Relaxed structures: SnGe3Si2N8

One point defect at a time was put into SnGe3Si2N8: Ge-on-Si antisite; Ge vacancy (site 1 of 2); Sn interstitial. The perfect cell has 28 atoms. Its lattice was held, and the atoms relaxed.

A neutral Ge-on-Si antisite in SnGe3Si2N8 (C2), 28-atom cell, relaxed in PBEsol (VASP):
28
Lattice="-4.7159 0 -4.7427 4.8382 0 -4.8652 0 -6.8776 0" pbc="T T T"
Sn 0.149 -4.192 -9.573
N 1.073 -5.378 -8.254
N 1.172 -1.585 -8.135
Si -0.559 -1.704 -7.819
Ge -2.272 -6.081 -7.164
Ge 2.464 -2.604 -7.239
Si 0.753 -5.149 -6.58
N -0.993 -5.028 -6.265
N -0.872 -1.935 -6.155
N 1.508 -3.663 -6.007
N -3.284 -0.234 -5.956
N 1.377 -6.583 -5.848
N -3.413 -3.135 -5.815
Ge -1.645 -3.447 -5.496
Ge 3.14 -0.029 -5.5
Sn 0.061 -0.792 -4.814
Ge 1.78 -3.456 -4.157
Ge -3.05 -0.033 -4.099
N -1.286 -6.654 -3.765
N 3.531 -3.123 -3.816
N 3.397 -0.238 -3.657
N -1.424 -3.59 -3.645
N 0.995 -1.946 -3.474
N 1.212 -5.032 -3.351
Ge -0.623 -5.136 -3.013
Si 0.665 -1.708 -1.805
N -1.074 -1.586 -1.47
N -0.946 -5.368 -1.247

A neutral Ge vacancy (site 1 of 2) in SnGe3Si2N8 (C2), 28-atom cell, spin-polarized, relaxed in PBEsol (VASP):
27
Lattice="-4.7159 0 -4.7427 4.8382 0 -4.8652 0 -6.8776 0" pbc="T T T"
N 0.918 -5.36 -8.373
N 1.199 -1.56 -8.088
Si -0.548 -1.697 -7.745
Ge -2.306 -6.074 -7.139
Si 0.698 -5.132 -6.675
N -1.023 -4.982 -6.3
N 1.439 -6.566 -6.064
N -0.705 -1.977 -6.053
N 1.534 -3.714 -6.007
N -3.352 -0.184 -5.926
N -3.313 -3.095 -5.774
Ge -1.587 -3.438 -5.445
Sn 0.201 -0.652 -4.822
Ge 1.75 -3.458 -4.125
Ge -3.051 -0.001 -4.078
N -1.257 -6.599 -3.776
N 3.512 -3.151 -3.714
N -1.434 -3.702 -3.636
N 1.079 -1.858 -3.46
N 3.395 -0.243 -3.518
N 1.093 -5.052 -3.342
Si -0.679 -5.155 -3.028
Ge -2.324 -2.628 -2.361
Si 0.686 -1.707 -1.767
N -1.15 -5.272 -1.378
N -0.948 -2.023 -1.388
Sn -0.1 -4.107 -0.14

A neutral Sn interstitial in SnGe3Si2N8 (C2), 28-atom cell, relaxed in PBEsol (VASP):
29
Lattice="-4.7159 0 -4.7427 4.8382 0 -4.8652 0 -6.8776 0" pbc="T T T"
Sn -0.046 -4.051 -9.436
N 1.094 -5.3 -8.109
N 1.099 -1.678 -7.932
Ge -1.297 -5.494 -7.804
Si -0.597 -1.665 -7.617
Ge 2.433 -2.589 -7.161
Si 1.006 -5.087 -6.37
N -0.67 -4.894 -6.088
N -0.907 -1.783 -5.955
N 1.782 -3.659 -5.874
N -3.415 -3.351 -5.864
N 1.568 -6.619 -5.824
N -3.648 -0.524 -5.54
Ge 3.343 -0.093 -5.519
Ge -1.575 -3.381 -5.424
Sn 0.081 -0.533 -4.703
Ge 1.639 -3.373 -4.077
Ge -3.216 -0.109 -3.839
N -1.451 -6.586 -3.71
N 0.641 -4.915 -3.731
N 3.623 -0.304 -3.717
N -1.62 -3.551 -3.606
N 3.37 -2.968 -3.606
N 0.926 -1.825 -3.397
Si -0.967 -5.044 -3.161
Sn 1.344 -5.689 -1.877
Si 0.607 -1.852 -1.726
N -1.092 -1.693 -1.451
N -0.76 -5.371 -1.417
